Relaxed structures: HfN

Films of HfN were cut with (10-10) or (11-20) faces. Each has the bulk's composition, and bare surfaces. The in-plane lattice was held at the bulk's, and all atoms relaxed.

The (11-20) surface of HfN (P63/mmc), 9.4 Å film, relaxed in PBEsol (Quantum ESPRESSO):
24
Lattice="5.4118 0 0 0 5.3862 0 0 0 20.8275" pbc="T T F"
Hf 4.267 1.347 6.565
Hf 1.145 4.04 6.565
N 2.706 0 6.659
N 2.706 2.693 6.659
N 0 0 7.985
N 0 2.693 7.985
Hf 1.78 1.347 8.069
Hf 3.631 4.04 8.069
Hf 4.498 1.347 9.615
Hf 0.914 4.04 9.615
N 2.706 0 9.669
N 2.706 2.693 9.669
N 0 0 11.159
Hf 1.792 1.347 11.212
N 0 2.693 11.159
Hf 3.62 4.04 11.212
N 2.706 0 12.843
Hf 4.486 1.347 12.758
N 2.706 2.693 12.843
Hf 0.925 4.04 12.758
N 0 0 14.169
N 0 2.693 14.169
Hf 1.561 1.347 14.262
Hf 3.851 4.04 14.262
